Relaxed structures: Ni2Cu

Films of Ni2Cu were cut with (001) or (101) faces. Each has the bulk's composition, and bare surfaces. Indices refer to the conventional cell of the ordered crystal (I41/amd). On the cubic axes of the simpler crystal in which Ni and Cu aren't told apart, (001) is of the type {100} and (101) is of the type {610}. The in-plane lattice was held at the bulk's, and all atoms relaxed.

Ni2Cu (I41/amd), spin-polarized, relaxed in r2SCAN:
{"group": "I4_1/amd", "origin": 2, "cell": {"a": 3.503, "c": 21.082}, "sites": [["Cu", "8e", 0, 0.25, 0.7916], ["Ni", "8e", 0, 0.25, 0.1245], ["Ni", "8e", 0, 0.25, 0.2928]]}

Ni2Cu (I41/amd), spin-polarized, relaxed in PBEsol:
{"group": "I4_1/amd", "origin": 2, "cell": {"a": 3.493, "c": 20.949}, "sites": [["Cu", "8e", 0, 0.25, 0.2918], ["Ni", "8e", 0, 0.25, 0.1253], ["Ni", "8e", 0, 0.25, 0.7926]]}

The (001) surface of Ni2Cu (I41/amd), 10.5 Å film, spin-polarized, relaxed in r2SCAN:
12
Lattice="3.5032 0 0 0 3.5032 0 0 0 21.722" pbc="T T F"
Cu 1.752 0 6.474
Ni 0 1.752 6.575
Ni 0 0 8.219
Ni 1.752 1.752 8.21
Cu 1.752 0 9.982
Ni 0 1.752 9.967
Cu 0 0 11.74
Ni 1.752 1.752 11.755
Ni 1.752 0 13.503
Ni 0 1.752 13.512
Ni 1.752 1.752 15.147
Cu 0 0 15.248

The (001) surface of Ni2Cu (I41/amd), 10.5 Å film, spin-polarized, relaxed in PBEsol:
12
Lattice="3.4931 0 0 0 3.4931 0 0 0 21.722" pbc="T T F"
Cu 1.747 0 6.495
Ni 0 1.747 6.594
Ni 0 0 8.232
Ni 1.747 1.747 8.227
Cu 1.747 0 9.984
Ni 0 1.747 9.972
Cu 0 0 11.738
Ni 1.747 1.747 11.75
Ni 1.747 0 13.49
Ni 0 1.747 13.495
Ni 1.747 1.747 15.128
Cu 0 0 15.227

The (101) surface of Ni2Cu (I41/amd), 10.3 Å film, spin-polarized, relaxed in r2SCAN:
36
Lattice="3.5032 0 0 -1.7516 10.6857 0 0 0 23.0432" pbc="T T F"
Ni 1.752 3.647 6.564
Ni 0 5.229 6.868
Ni 1.752 6.868 7.125
Cu 0 8.643 7.332
Ni 1.752 10.38 7.721
Cu 1.752 1.44 7.847
Cu 0 3.131 8.172
Ni 1.752 4.911 8.51
Cu 0 6.665 8.832
Ni 1.752 8.406 9.058
Ni 0 10.106 9.34
Ni 0 1.138 9.61
Ni 1.752 2.896 9.933
Ni 0 4.61 10.229
Ni 1.752 6.328 10.535
Cu 0 8.102 10.811
Ni 1.752 9.845 11.088
Cu 1.752 0.873 11.377
Cu 0 2.591 11.666
Ni 1.752 4.304 11.955
Cu 0 6.047 12.232
Ni 1.752 7.821 12.508
Ni 0 9.539 12.814
Ni 0 0.568 13.11
Ni 1.752 2.326 13.433
Ni 0 4.044 13.703
Ni 1.752 5.744 13.985
Cu 0 7.485 14.211
Ni 1.752 9.239 14.533
Cu 1.752 0.333 14.871
Cu 0 2.023 15.197
Ni 1.752 3.77 15.322
Cu 0 5.507 15.711
Ni 1.752 7.281 15.918
Ni 0 8.92 16.175
Ni 1.752 10.503 16.479

The (101) surface of Ni2Cu (I41/amd), 10.3 Å film, spin-polarized, relaxed in PBEsol:
36
Lattice="3.4931 0 0 -1.7465 10.6193 0 0 0 23.0432" pbc="T T F"
Ni 1.747 3.636 6.578
Ni 0 5.199 6.895
Ni 1.747 6.827 7.149
Cu 0 8.592 7.343
Ni 1.747 10.309 7.723
Cu 1.747 1.43 7.847
Cu 0 3.117 8.174
Ni 1.747 4.873 8.545
Cu 0 6.622 8.84
Ni 1.747 8.345 9.069
Ni 0 10.055 9.336
Ni 0 1.146 9.617
Ni 1.747 2.874 9.932
Ni 0 4.578 10.235
Ni 1.747 6.288 10.538
Cu 0 8.058 10.81
Ni 1.747 9.783 11.087
Cu 1.747 0.864 11.371
Cu 0 2.578 11.672
Ni 1.747 4.278 11.956
Cu 0 6.004 12.233
Ni 1.747 7.774 12.506
Ni 0 9.484 12.808
Ni 0 0.568 13.111
Ni 1.747 2.297 13.426
Ni 0 4.007 13.707
Ni 1.747 5.717 13.974
Cu 0 7.44 14.203
Ni 1.747 9.189 14.498
Cu 1.747 0.325 14.869
Cu 0 2.012 15.197
Ni 1.747 3.753 15.32
Cu 0 5.469 15.701
Ni 1.747 7.234 15.894
Ni 0 8.862 16.148
Ni 1.747 10.425 16.465
